Crystal record: TaTiPd2Si4 (Pm)

TaTiPd2Si4 was modelled from HfTiPd2Si4 (Pm; itself made from TiSi by substitution) by replacing Hf by Ta.

Method
We optimised the atoms and lattice with plane-wave PBE, keeping the symmetry. For comparison we relaxed it with the machine-learned potential MACE-MPA-0.

Computing times, on virtual CPUs of a shared Intel Xeon (Granite Rapids) server
Method | k-points | One run
PBE | 7×10×5 | 1.9 min on 1 CPU
r2SCAN | 7×10×5 | 3.4 min on 1 CPU
MACE-MPA-0 | n/a | under 1 s on 1 CPU
One run is the wall time to compute the 8-atom cell from scratch, at fixed geometry with those k-points, plus any analysis of its bands, orbitals and charges, which differs between methods.

The density of states is a broadened average over interpolated bands, and can be 20% or more from the value at the Fermi level itself.

Structure
data_TaTiPd2Si4
_symmetry_space_group_name_H-M 'Pm'
_symmetry_Int_Tables_number 6
_cell_length_a 4.806
_cell_length_b 3.639
_cell_length_c 7.019
_cell_angle_alpha 90
_cell_angle_beta 91.52
_cell_angle_gamma 90
loop_
_atom_site_label
_atom_site_fract_x
_atom_site_fract_y
_atom_site_fract_z
Si1 0.8351 0.5 0.5634
Si2 0.1563 0 0.4463
Si3 0.3456 0 0.9445
Si4 0.6658 0.5 0.0541
Ti1 0.8467 0 0.8294
Pd1 0.3441 0.5 0.6739
Pd2 0.157 0.5 0.1647
Ta1 0.6495 0 0.3237

Properties
Property | PBE | MACE-MPA-0
Formation energy (eV/atom) | −0.384 | −0.383
Volume per atom (Å³) | 15.34 | 14.84
Bulk modulus (GPa) | n/a | 126
Density of states at E_F (states/eV per atom) | 0.35 | n/a

It has no band gap in PBE.

Stability
At 0 K, MACE-MPA-0 finds no imaginary vibration in a supercell of 64 atoms.